Relaxed structures: Sc2Se3

One point defect at a time was put into Sc2Se3: Sc vacancy (site 1 of 2); Se vacancy (site 2 of 2); Se interstitial. The perfect cell has 30 atoms. Its lattice was held, and the atoms relaxed.

A neutral Sc vacancy (site 1 of 2) in Sc2Se3 (C2/c), 30-atom cell, relaxed in r2SCAN:
{"group": "C2", "cell": {"a": 12.688, "b": 11.49, "c": 10.945, "beta": 114.55}, "sites": [["Sc", "2a", 0, 0.3382, 0], ["Sc", "2b", 0, 0.0026, 0.5], ["Sc", "2b", 0, 0.6607, 0.5], ["Sc", "4c", 0.1614, 0.828, 0.3242], ["Sc", "4c", 0.1653, 0.5019, 0.8313], ["Sc", "4c", 0.1662, 0.1704, 0.3339], ["Sc", "4c", 0.1719, 0.1655, 0.8371], ["Se", "4c", 0.0018, 0.0034, 0.2564], ["Se", "4c", 0.003, 0.3292, 0.7569], ["Se", "4c", 0.004, 0.6601, 0.2586], ["Se", "4c", 0.1605, 0.5047, 0.0712], ["Se", "4c", 0.1621, 0.8303, 0.5726], ["Se", "4c", 0.1675, 0.1659, 0.5843], ["Se", "4c", 0.1686, 0.1703, 0.0864], ["Se", "4c", 0.1729, 0.8333, 0.0902], ["Se", "4c", 0.1735, 0.5016, 0.5892]]}

A neutral Sc vacancy (site 1 of 2) in Sc2Se3 (C2/c), 30-atom cell, relaxed in PBEsol:
{"group": "C2", "cell": {"a": 12.519, "b": 11.354, "c": 10.771, "beta": 114.59}, "sites": [["Sc", "2a", 0, 0.3379, 0], ["Sc", "2b", 0, 0.0018, 0.5], ["Sc", "2b", 0, 0.6618, 0.5], ["Sc", "4c", 0.1617, 0.8288, 0.3249], ["Sc", "4c", 0.1658, 0.5014, 0.8313], ["Sc", "4c", 0.166, 0.169, 0.3337], ["Sc", "4c", 0.1715, 0.1663, 0.8367], ["Se", "4c", 0.0002, 0.0015, 0.7474], ["Se", "4c", 0.0013, 0.3309, 0.7533], ["Se", "4c", 0.0049, 0.6592, 0.2568], ["Se", "4c", 0.1594, 0.5063, 0.073], ["Se", "4c", 0.1638, 0.8316, 0.5765], ["Se", "4c", 0.1675, 0.1657, 0.5842], ["Se", "4c", 0.1688, 0.1706, 0.0864], ["Se", "4c", 0.1703, 0.8337, 0.0867], ["Se", "4c", 0.1715, 0.4998, 0.5853]]}

A neutral Se vacancy (site 2 of 2) in Sc2Se3 (C2/c), 30-atom cell, spin-polarized, relaxed in r2SCAN:
29
Lattice="1.1285 -5.7451 6.2427 1.1285 5.7451 6.2427 -8.9884 0 6.2455" pbc="T T T"
Se -2.87 0.948 3.179
Sc -1.659 2.847 4.705
Se -0.564 -2.854 6.246
Se -7.182 0.984 6.21
Se -0.489 0.98 6.247
Se -3.917 2.816 6.261
Sc -6.311 -0.98 7.813
Sc 0.59 -0.983 7.822
Sc 0.569 2.889 7.799
Sc -2.816 4.72 7.815
Sc -2.68 -2.915 7.863
Se -5.05 -2.796 9.282
Se -5.135 0.941 9.317
Se -8.388 -0.985 9.374
Se -1.617 -0.982 9.352
Se 1.627 0.991 9.378
Se -8.417 2.874 9.368
Se -1.686 2.894 9.418
Se -4.934 4.738 9.439
Sc -4.004 -4.566 10.785
Sc -3.962 2.69 10.844
Sc -7.32 -2.893 10.93
Sc -7.302 1.008 10.942
Sc -0.553 0.981 10.937
Se -6.234 -0.981 12.486
Se 0.496 -0.983 12.505
Se -2.717 1.027 12.517
Se -6.15 2.871 12.479
Sc -5.066 -2.817 14.044

A neutral Se vacancy (site 2 of 2) in Sc2Se3 (C2/c), 30-atom cell, spin-polarized, relaxed in PBEsol:
29
Lattice="1.115 -5.6768 6.1595 1.115 5.6768 6.1595 -8.839 0 6.1548" pbc="T T T"
Se 0.534 -0.949 3.101
Se -2.777 0.914 3.138
Sc -1.623 2.83 4.644
Se -0.54 -2.82 6.159
Se -0.515 0.948 6.165
Se -3.847 2.786 6.173
Se -0.576 4.725 6.179
Sc 0.591 -0.958 7.716
Sc -6.242 -0.948 7.721
Sc 0.569 2.837 7.694
Sc -2.766 4.677 7.705
Sc -2.611 -2.897 7.767
Se -4.963 -2.76 9.142
Se -1.617 -0.952 9.228
Se -5.015 0.902 9.176
Se -8.271 2.845 9.239
Se 1.65 0.961 9.253
Se -1.648 2.854 9.283
Se -4.883 4.694 9.312
Sc -3.925 -4.521 10.637
Sc -3.891 2.651 10.672
Sc -7.183 -2.841 10.769
Sc -7.178 0.989 10.794
Sc -0.53 0.958 10.794
Se -5.988 -4.716 12.275
Se -6.082 -0.944 12.31
Se -6.035 2.838 12.306
Se -2.695 1.005 12.355
Sc -4.977 -2.792 13.843

A neutral Se interstitial in Sc2Se3 (C2/c), 30-atom cell, relaxed in r2SCAN:
{"group": "P-1", "cell": {"a": 8.559, "b": 8.559, "c": 10.945, "alpha": 72.07, "beta": 72.07, "gamma": 84.33}, "sites": [["Sc", "2i", 0.1595, 0.6736, 0.9145], ["Sc", "2i", 0.1654, 0.3388, 0.7474], ["Sc", "2i", 0.1669, 0.6623, 0.4214], ["Sc", "2i", 0.1765, 0.9978, 0.5807], ["Sc", "2i", 0.4938, 0.6546, 0.0906], ["Sc", "2i", 0.4965, 0.9986, 0.2395], ["Se", "1f", 0.5, 0, 0.5], ["Se", "2i", 0.1579, 0.6378, 0.1769], ["Se", "2i", 0.1617, 0.3335, 0.5065], ["Se", "2i", 0.162, 0.99, 0.348], ["Se", "2i", 0.1656, 0.0031, 0.8224], ["Se", "2i", 0.1695, 0.3448, 0.9887], ["Se", "2i", 0.172, 0.6684, 0.6661], ["Se", "2i", 0.3625, 0.9506, 0.0513], ["Se", "2i", 0.4937, 0.6722, 0.8421], ["Se", "2i", 0.4986, 0.3294, 0.6726]]}

A neutral Se interstitial in Sc2Se3 (C2/c), 30-atom cell, relaxed in PBEsol:
{"group": "P-1", "cell": {"a": 8.45, "b": 8.45, "c": 10.771, "alpha": 72.05, "beta": 72.05, "gamma": 84.41}, "sites": [["Sc", "2i", 0.1621, 0.6724, 0.9144], ["Sc", "2i", 0.1657, 0.3371, 0.7477], ["Sc", "2i", 0.1665, 0.6638, 0.4206], ["Sc", "2i", 0.1751, 0.9986, 0.5805], ["Sc", "2i", 0.499, 0.9997, 0.2379], ["Sc", "2i", 0.4993, 0.6597, 0.0863], ["Se", "1f", 0.5, 0, 0.5], ["Se", "2i", 0.1595, 0.6381, 0.176], ["Se", "2i", 0.1599, 0.0026, 0.8261], ["Se", "2i", 0.1624, 0.9938, 0.3438], ["Se", "2i", 0.1649, 0.3336, 0.5029], ["Se", "2i", 0.1671, 0.3415, 0.9931], ["Se", "2i", 0.1726, 0.6679, 0.6656], ["Se", "2i", 0.3579, 0.9528, 0.0485], ["Se", "2i", 0.4983, 0.3303, 0.6711], ["Se", "2i", 0.4985, 0.6699, 0.8372]]}
